Relaxed structures: CdO

Biaxial strain was applied to CdO in the (001) plane. Positive strain is tensile. The atoms and the rest of the lattice relaxed, so that the only stress is the imposed one.

CdO (Fm-3m), relaxed in optB86b-vdW (VASP):
{"group": "Fm-3m", "cell": {"a": 4.737}, "sites": [["Cd", "4a", 0, 0, 0], ["O", "4b", 0, 0, 0.5]]}

CdO (Fm-3m), -0.8% biaxial strain in the (001) plane, relaxed in PBEsol (GPAW):
{"group": "I4/mmm", "cell": {"a": 3.287, "c": 4.727}, "sites": [["Cd", "2a", 0, 0, 0], ["O", "2b", 0, 0, 0.5]]}

CdO (Fm-3m), -0.8% biaxial strain in the (001) plane, relaxed in optB86b-vdW (VASP):
{"group": "I4/mmm", "cell": {"a": 3.322, "c": 4.776}, "sites": [["Cd", "2a", 0, 0, 0], ["O", "2b", 0, 0, 0.5]]}

CdO (Fm-3m), -0.8% biaxial strain in the (001) plane, relaxed in LDA (SIESTA):
{"group": "I4/mmm", "cell": {"a": 3.26, "c": 4.684}, "sites": [["Cd", "2a", 0, 0, 0], ["O", "2b", 0, 0, 0.5]]}

CdO (Fm-3m), +0.8% biaxial strain in the (001) plane, relaxed in PBEsol (GPAW):
{"group": "I4/mmm", "cell": {"a": 3.34, "c": 4.648}, "sites": [["Cd", "2a", 0, 0, 0], ["O", "2b", 0, 0, 0.5]]}

CdO (Fm-3m), +0.8% biaxial strain in the (001) plane, relaxed in optB86b-vdW (VASP):
{"group": "I4/mmm", "cell": {"a": 3.376, "c": 4.699}, "sites": [["Cd", "2a", 0, 0, 0], ["O", "2b", 0, 0, 0.5]]}

CdO (Fm-3m), +0.8% biaxial strain in the (001) plane, relaxed in LDA (SIESTA):
{"group": "I4/mmm", "cell": {"a": 3.312, "c": 4.613}, "sites": [["Cd", "2a", 0, 0, 0], ["O", "2b", 0, 0, 0.5]]}

CdO (Fm-3m), +1.6% biaxial strain in the (001) plane, relaxed in PBEsol (GPAW):
{"group": "I4/mmm", "cell": {"a": 3.367, "c": 4.612}, "sites": [["Cd", "2a", 0, 0, 0], ["O", "2b", 0, 0, 0.5]]}

CdO (Fm-3m), +1.6% biaxial strain in the (001) plane, relaxed in optB86b-vdW (VASP):
{"group": "I4/mmm", "cell": {"a": 3.403, "c": 4.665}, "sites": [["Cd", "2a", 0, 0, 0], ["O", "2b", 0, 0, 0.5]]}

CdO (Fm-3m), +1.6% biaxial strain in the (001) plane, relaxed in LDA (SIESTA):
{"group": "I4/mmm", "cell": {"a": 3.338, "c": 4.581}, "sites": [["Cd", "2a", 0, 0, 0], ["O", "2b", 0, 0, 0.5]]}

CdO (Fm-3m), +1.6% biaxial strain in the (001) plane, other dimensions held, relaxed in PBEsol (GPAW):
{"group": "I4/mmm", "cell": {"a": 3.367, "c": 4.687}, "sites": [["Cd", "2a", 0, 0, 0], ["O", "2b", 0, 0, 0.5]]}

CdO (Fm-3m), +1.6% biaxial strain in the (001) plane, other dimensions held, relaxed in optB86b-vdW (VASP):
{"group": "I4/mmm", "cell": {"a": 3.403, "c": 4.737}, "sites": [["Cd", "2a", 0, 0, 0], ["O", "2b", 0, 0, 0.5]]}

CdO (Fm-3m), +1.6% biaxial strain in the (001) plane, other dimensions held, relaxed in LDA (SIESTA):
{"group": "I4/mmm", "cell": {"a": 3.338, "c": 4.647}, "sites": [["Cd", "2a", 0, 0, 0], ["O", "2b", 0, 0, 0.5]]}
